Computed properties of YGa2AlP4 (Pm)

This crystal was derived from InGa2AlN4 (Pm; itself made from GaN by substitution) by replacing In by Y, then replacing N by P.

Method
Structure relaxed by LDA in the program VASP. Also run on that structure: the hybrid HSE06@PBE (GPAW). Relaxed separately: the machine-learned potential MACE-MPA-0.

Computing times, on virtual CPUs of a shared server
Method | k-points | One run
LDA (VASP) | 4×7×4 | not given
HSE06@PBE (GPAW) | 3×4×2 | 1.8 min on 2 CPUs
MACE-MPA-0 | n/a | under 1 s on 1 CPU
One run is the wall time to compute the 8-atom cell from scratch, at fixed geometry with those k-points, plus any analysis of its bands, orbitals and charges, which differs between methods.

A machine-learned potential finds that this structure, once disturbed, distorts and gains at least 10 meV per atom. The formation energy's elemental references include orthorhombic P. In LDA, the conduction edge lies off the points of symmetry and was only roughly located, which at times puts the electron mass 10% or more off.

Properties
Property | Method and value
Band gap (eV) | LDA gives 0.81, HSE06@PBE gives 1.72
Formation energy (eV/atom) | LDA gives −0.502, MACE-MPA-0 gives −0.551
Volume per atom (Å³) | LDA gives 22.11, MACE-MPA-0 gives 23.01
Harmonic-mean electron mass (m_e) | LDA gives 0.392
Harmonic-mean hole mass (m_e) | LDA gives 0.81

In LDA the gap is indirect; the valence edge is mainly P p and Y d; the conduction edge is mainly Y d and Ga s.

Stability
At 0 K, MACE-MPA-0 finds it unstable against strain.

Structure
The crystal is monoclinic (Pm). Its primitive cell in extended XYZ format, in Å:
8
Lattice="6.4128 0 -0.0114 0 3.9131 0 -0.037 0 7.0491" pbc="T T T"
P 5.521 0 4.866
P 2.339 1.957 5.904
P 5.511 1.957 0.877
P 2.637 0 2.401
Al 3.176 0 4.779
Ga -0.02 1.957 5.831
Ga 3.202 1.957 1.131
Y 6.344 0 2.356

Y has 4 P at 2.59 to 2.71 Å; Al has 4 P at 2.35 to 2.44 Å; Ga has 4 P at 2.30 to 2.42 Å.